Relaxed structures: ScNiF6

Hydrostatic pressure was applied to ScNiF6. The atoms and the lattice relaxed at each pressure.

ScNiF6 (R-3), spin-polarized, relaxed in r2SCAN+rVV10:
{"group": "R-3", "cell": {"a": 5.009, "c": 13.58}, "sites": [["F", "18f", 0.013, 0.6399, 0.7473], ["Ni", "3a", 0, 0, 0], ["Sc", "3b", 0, 0, 0.5]]}

ScNiF6 (R-3), at 1.5 GPa, spin-polarized, relaxed in r2SCAN:
{"group": "R-3", "cell": {"a": 4.989, "c": 13.578}, "sites": [["F", "18f", 0.013, 0.3708, 0.7473], ["Ni", "3a", 0, 0, 0], ["Sc", "3b", 0, 0, 0.5]]}

ScNiF6 (R-3), at 1.5 GPa, spin-polarized, relaxed in PBEsol (doubtful):
{"group": "R-3", "cell": {"a": 4.957, "c": 13.455}, "sites": [["F", "18f", 0.0166, 0.6407, 0.7469], ["Ni", "3a", 0, 0, 0], ["Sc", "3b", 0, 0, 0.5]]}

ScNiF6 (R-3), at 1.5 GPa, spin-polarized, relaxed in r2SCAN+rVV10:
{"group": "R-3", "cell": {"a": 4.903, "c": 13.59}, "sites": [["F", "18f", 0.0133, 0.6935, 0.0806], ["Ni", "3a", 0, 0, 0], ["Sc", "3b", 0, 0, 0.5]]}

ScNiF6 (R-3), at 3 GPa, spin-polarized, relaxed in r2SCAN:
{"group": "R-3", "cell": {"a": 4.895, "c": 13.584}, "sites": [["F", "18f", 0.0127, 0.6929, 0.0806], ["Ni", "3a", 0, 0, 0], ["Sc", "3b", 0, 0, 0.5]]}

ScNiF6 (R-3), at 3 GPa, spin-polarized, relaxed in PBEsol (doubtful):
{"group": "R-3", "cell": {"a": 4.854, "c": 13.48}, "sites": [["F", "18f", 0.0127, 0.6966, 0.0802], ["Ni", "3a", 0, 0, 0], ["Sc", "3b", 0, 0, 0.5]]}

ScNiF6 (R-3), at 3 GPa, spin-polarized, relaxed in r2SCAN+rVV10:
{"group": "R-3", "cell": {"a": 4.835, "c": 13.574}, "sites": [["F", "18f", 0.0051, 0.3194, 0.0806], ["Ni", "3a", 0, 0, 0], ["Sc", "3b", 0, 0, 0.5]]}

ScNiF6 (R-3), at 6 GPa, spin-polarized, relaxed in r2SCAN:
{"group": "R-3", "cell": {"a": 4.784, "c": 13.54}, "sites": [["F", "18f", 0.0005, 0.3196, 0.9194], ["Ni", "3a", 0, 0, 0], ["Sc", "3b", 0, 0, 0.5]]}

ScNiF6 (R-3), at 6 GPa, spin-polarized, relaxed in PBEsol (doubtful):
{"group": "R-3", "cell": {"a": 4.734, "c": 13.458}, "sites": [["F", "18f", 0.0018, 0.317, 0.9198], ["Ni", "3a", 0, 0, 0], ["Sc", "3b", 0, 0, 0.5]]}

ScNiF6 (R-3), at 6 GPa, spin-polarized, relaxed in r2SCAN+rVV10:
{"group": "R-3", "cell": {"a": 4.746, "c": 13.508}, "sites": [["F", "18f", 0.0053, 0.6812, 0.9193], ["Ni", "3a", 0, 0, 0], ["Sc", "3b", 0, 0, 0.5]]}
